Relaxed structures: GdAlO3

In GdAlO3, one Al atom in 8 was replaced by Zn or Cd. All runs used one cell of 40 atoms, in which the atoms and the lattice relaxed.

GdAlO3 (Pnma), spin-polarized, relaxed in r2SCAN:
{"group": "Pnma", "cell": {"a": 5.308, "b": 7.444, "c": 5.247}, "sites": [["Al", "4a", 0, 0, 0], ["Gd", "4c", 0.0397, 0.25, 0.491], ["O", "4c", 0.0151, 0.75, 0.0742], ["O", "8d", 0.2147, 0.5394, 0.7152]]}

GdAlO3 (Pnma), spin-polarized, relaxed in r2SCAN0:
{"group": "Pnma", "cell": {"a": 5.276, "b": 7.405, "c": 5.225}, "sites": [["Al", "4a", 0, 0, 0], ["Gd", "4c", 0.0382, 0.25, 0.4916], ["O", "4c", 0.014, 0.75, 0.0719], ["O", "8d", 0.2157, 0.5382, 0.7162]]}

Zn substituting for Al in GdAlO3 (Pnma), 1 in 8, spin-polarized, relaxed in PBEsol:
{"group": "P-1", "cell": {"a": 7.489, "b": 7.52, "c": 9.103, "alpha": 113.57, "beta": 113.78, "gamma": 91.43}, "sites": [["Al", "1c", 0, 0.5, 0], ["Al", "1d", 0.5, 0, 0], ["Al", "1e", 0.5, 0.5, 0], ["Al", "2i", 0.2501, 0.7508, 0.5003], ["Al", "2i", 0.253, 0.2526, 0.5042], ["Gd", "2i", 0.1439, 0.5943, 0.7493], ["Gd", "2i", 0.1564, 0.1091, 0.7511], ["Gd", "2i", 0.3426, 0.3965, 0.2511], ["Gd", "2i", 0.3535, 0.9065, 0.2483], ["O", "2i", 0.021, 0.7142, 0.9518], ["O", "2i", 0.0223, 0.2342, 0.5451], ["O", "2i", 0.0973, 0.0738, 0.2618], ["O", "2i", 0.1749, 0.6597, 0.2518], ["O", "2i", 0.1905, 0.4798, 0.4588], ["O", "2i", 0.2313, 0.4361, 0.9595], ["O", "2i", 0.285, 0.0706, 0.0499], ["O", "2i", 0.3126, 0.0227, 0.5462], ["O", "2i", 0.3223, 0.8462, 0.7495], ["O", "2i", 0.4058, 0.4245, 0.7509], ["O", "2i", 0.4773, 0.7701, 0.0408], ["O", "2i", 0.4795, 0.269, 0.4584], ["Zn", "1a", 0, 0, 0]]}

Zn substituting for Al in GdAlO3 (Pnma), 1 in 8, spin-polarized, relaxed in r2SCAN:
{"group": "P-1", "cell": {"a": 7.494, "b": 7.546, "c": 9.129, "alpha": 113.62, "beta": 113.85, "gamma": 91.25}, "sites": [["Al", "1c", 0, 0.5, 0], ["Al", "1d", 0.5, 0, 0], ["Al", "1e", 0.5, 0.5, 0], ["Al", "2i", 0.2502, 0.7512, 0.5008], ["Al", "2i", 0.2528, 0.2526, 0.504], ["Gd", "2i", 0.1427, 0.596, 0.7494], ["Gd", "2i", 0.1539, 0.1109, 0.751], ["Gd", "2i", 0.3446, 0.3966, 0.2517], ["Gd", "2i", 0.355, 0.9033, 0.2488], ["O", "2i", 0.0197, 0.7137, 0.9535], ["O", "2i", 0.0212, 0.2355, 0.5426], ["O", "2i", 0.0982, 0.0765, 0.2608], ["O", "2i", 0.1725, 0.6594, 0.2524], ["O", "2i", 0.194, 0.481, 0.4607], ["O", "2i", 0.233, 0.4387, 0.9613], ["O", "2i", 0.2815, 0.0676, 0.0469], ["O", "2i", 0.3089, 0.0218, 0.5439], ["O", "2i", 0.3263, 0.8477, 0.7503], ["O", "2i", 0.405, 0.4212, 0.7507], ["O", "2i", 0.4784, 0.7699, 0.0387], ["O", "2i", 0.4802, 0.2675, 0.4601], ["Zn", "1a", 0, 0, 0]]}

Zn substituting for Al in GdAlO3 (Pnma), 1 in 8, spin-polarized, relaxed in HSE06:
{"group": "P-1", "cell": {"a": 7.489, "b": 7.561, "c": 9.107, "alpha": 113.58, "beta": 113.77, "gamma": 91.52}, "sites": [["Al", "1c", 0, 0.5, 0], ["Al", "1d", 0.5, 0, 0], ["Al", "1e", 0.5, 0.5, 0], ["Al", "2i", 0.2504, 0.7516, 0.5014], ["Al", "2i", 0.2528, 0.2527, 0.5036], ["Gd", "2i", 0.1442, 0.5941, 0.7497], ["Gd", "2i", 0.1564, 0.1106, 0.7507], ["Gd", "2i", 0.3425, 0.3988, 0.2517], ["Gd", "2i", 0.3541, 0.904, 0.2491], ["O", "2i", 0.0215, 0.7121, 0.9533], ["O", "2i", 0.0215, 0.234, 0.5423], ["O", "2i", 0.0969, 0.0744, 0.2587], ["O", "2i", 0.1739, 0.6599, 0.2531], ["O", "2i", 0.1925, 0.4806, 0.4601], ["O", "2i", 0.2335, 0.4368, 0.961], ["O", "2i", 0.2807, 0.0695, 0.0477], ["O", "2i", 0.3102, 0.0222, 0.5438], ["O", "2i", 0.3255, 0.8481, 0.7509], ["O", "2i", 0.4049, 0.4217, 0.7506], ["O", "2i", 0.4774, 0.7707, 0.0391], ["O", "2i", 0.4792, 0.2683, 0.4589], ["Zn", "1a", 0, 0, 0]]}

Zn substituting for Al in GdAlO3 (Pnma), 1 in 8, spin-polarized, relaxed in r2SCAN0:
{"group": "P-1", "cell": {"a": 7.446, "b": 7.523, "c": 9.072, "alpha": 113.67, "beta": 113.86, "gamma": 91.22}, "sites": [["Al", "1c", 0, 0.5, 0], ["Al", "1d", 0.5, 0, 0], ["Al", "1e", 0.5, 0.5, 0], ["Al", "2i", 0.2505, 0.7519, 0.5016], ["Al", "2i", 0.2527, 0.2526, 0.5035], ["Gd", "2i", 0.1428, 0.5966, 0.7495], ["Gd", "2i", 0.1536, 0.1118, 0.7506], ["Gd", "2i", 0.3449, 0.3974, 0.2517], ["Gd", "2i", 0.3553, 0.9017, 0.2491], ["O", "2i", 0.0203, 0.7133, 0.955], ["O", "2i", 0.0206, 0.235, 0.5402], ["O", "2i", 0.0966, 0.0775, 0.2573], ["O", "2i", 0.1711, 0.6594, 0.2531], ["O", "2i", 0.1956, 0.4816, 0.4619], ["O", "2i", 0.2341, 0.4394, 0.9625], ["O", "2i", 0.2782, 0.0665, 0.0457], ["O", "2i", 0.307, 0.0214, 0.5418], ["O", "2i", 0.3284, 0.8489, 0.7512], ["O", "2i", 0.4044, 0.4191, 0.7506], ["O", "2i", 0.4784, 0.77, 0.0375], ["O", "2i", 0.4798, 0.2666, 0.4602], ["Zn", "1a", 0, 0, 0]]}

Cd substituting for Al in GdAlO3 (Pnma), 1 in 8, spin-polarized, relaxed in PBEsol:
{"group": "P-1", "cell": {"a": 7.551, "b": 7.597, "c": 9.156, "alpha": 113.56, "beta": 113.49, "gamma": 91.83}, "sites": [["Al", "1c", 0, 0.5, 0], ["Al", "1d", 0.5, 0, 0], ["Al", "1e", 0.5, 0.5, 0], ["Al", "2i", 0.2485, 0.7512, 0.501], ["Al", "2i", 0.2539, 0.252, 0.5055], ["Cd", "1a", 0, 0, 0], ["Gd", "2i", 0.1464, 0.5884, 0.7475], ["Gd", "2i", 0.1625, 0.1119, 0.7511], ["Gd", "2i", 0.3441, 0.4054, 0.2555], ["Gd", "2i", 0.3572, 0.9069, 0.2515], ["O", "2i", 0.0224, 0.7001, 0.9442], ["O", "2i", 0.0244, 0.2359, 0.5495], ["O", "2i", 0.1018, 0.0651, 0.2737], ["O", "2i", 0.1786, 0.663, 0.2537], ["O", "2i", 0.1893, 0.4787, 0.4584], ["O", "2i", 0.2336, 0.4315, 0.9612], ["O", "2i", 0.3036, 0.083, 0.063], ["O", "2i", 0.3129, 0.8464, 0.7489], ["O", "2i", 0.3163, 0.0236, 0.5515], ["O", "2i", 0.4052, 0.4227, 0.7506], ["O", "2i", 0.4721, 0.7689, 0.0406], ["O", "2i", 0.4801, 0.271, 0.4591]]}

Cd substituting for Al in GdAlO3 (Pnma), 1 in 8, spin-polarized, relaxed in r2SCAN:
{"group": "P-1", "cell": {"a": 7.556, "b": 7.629, "c": 9.185, "alpha": 113.6, "beta": 113.57, "gamma": 91.66}, "sites": [["Al", "1c", 0, 0.5, 0], ["Al", "1d", 0.5, 0, 0], ["Al", "1e", 0.5, 0.5, 0], ["Al", "2i", 0.2486, 0.7519, 0.5017], ["Al", "2i", 0.2536, 0.2521, 0.5055], ["Cd", "1a", 0, 0, 0], ["Gd", "2i", 0.1455, 0.5899, 0.7477], ["Gd", "2i", 0.1603, 0.1133, 0.7511], ["Gd", "2i", 0.3453, 0.406, 0.2561], ["Gd", "2i", 0.3578, 0.9043, 0.252], ["O", "2i", 0.0215, 0.6994, 0.946], ["O", "2i", 0.0235, 0.2369, 0.5474], ["O", "2i", 0.1027, 0.0692, 0.2734], ["O", "2i", 0.1763, 0.6632, 0.2544], ["O", "2i", 0.1924, 0.4802, 0.4604], ["O", "2i", 0.2354, 0.4335, 0.9629], ["O", "2i", 0.3002, 0.0809, 0.0594], ["O", "2i", 0.3135, 0.0229, 0.5498], ["O", "2i", 0.3167, 0.8478, 0.7498], ["O", "2i", 0.4045, 0.42, 0.7505], ["O", "2i", 0.4724, 0.7689, 0.0388], ["O", "2i", 0.4807, 0.2697, 0.4605]]}

Cd substituting for Al in GdAlO3 (Pnma), 1 in 8, spin-polarized, relaxed in HSE06:
{"group": "P-1", "cell": {"a": 7.551, "b": 7.637, "c": 9.165, "alpha": 113.62, "beta": 113.49, "gamma": 91.87}, "sites": [["Al", "1c", 0, 0.5, 0], ["Al", "1d", 0.5, 0, 0], ["Al", "1e", 0.5, 0.5, 0], ["Al", "2i", 0.2488, 0.7519, 0.5021], ["Al", "2i", 0.2532, 0.2518, 0.5047], ["Cd", "1a", 0, 0, 0], ["Gd", "2i", 0.1466, 0.5885, 0.748], ["Gd", "2i", 0.1627, 0.1125, 0.7506], ["Gd", "2i", 0.3442, 0.4072, 0.256], ["Gd", "2i", 0.357, 0.9045, 0.2521], ["O", "2i", 0.0231, 0.6993, 0.9467], ["O", "2i", 0.0237, 0.2356, 0.5472], ["O", "2i", 0.1015, 0.067, 0.2713], ["O", "2i", 0.1778, 0.6628, 0.2551], ["O", "2i", 0.1909, 0.4796, 0.4596], ["O", "2i", 0.2356, 0.4325, 0.9625], ["O", "2i", 0.2985, 0.081, 0.0592], ["O", "2i", 0.3147, 0.0229, 0.5496], ["O", "2i", 0.3164, 0.8477, 0.7501], ["O", "2i", 0.4043, 0.4203, 0.7502], ["O", "2i", 0.4726, 0.7696, 0.0394], ["O", "2i", 0.4796, 0.2704, 0.4595]]}

Cd substituting for Al in GdAlO3 (Pnma), 1 in 8, spin-polarized, relaxed in r2SCAN0:
{"group": "P-1", "cell": {"a": 7.512, "b": 7.601, "c": 9.13, "alpha": 113.66, "beta": 113.6, "gamma": 91.6}, "sites": [["Al", "1c", 0, 0.5, 0], ["Al", "1d", 0.5, 0, 0], ["Al", "1e", 0.5, 0.5, 0], ["Al", "2i", 0.249, 0.7524, 0.5024], ["Al", "2i", 0.2532, 0.2517, 0.5048], ["Cd", "1a", 0, 0, 0], ["Gd", "2i", 0.1455, 0.5903, 0.7477], ["Gd", "2i", 0.1603, 0.1134, 0.7506], ["Gd", "2i", 0.3459, 0.4063, 0.256], ["Gd", "2i", 0.3579, 0.9028, 0.2522], ["O", "2i", 0.0218, 0.6996, 0.9473], ["O", "2i", 0.0229, 0.2363, 0.5454], ["O", "2i", 0.1014, 0.0706, 0.2705], ["O", "2i", 0.175, 0.6628, 0.255], ["O", "2i", 0.1939, 0.4808, 0.4616], ["O", "2i", 0.2362, 0.4345, 0.9639], ["O", "2i", 0.2965, 0.0793, 0.0571], ["O", "2i", 0.3122, 0.0225, 0.5479], ["O", "2i", 0.319, 0.8487, 0.7504], ["O", "2i", 0.404, 0.4181, 0.7504], ["O", "2i", 0.4728, 0.7689, 0.0378], ["O", "2i", 0.4804, 0.2688, 0.4606]]}
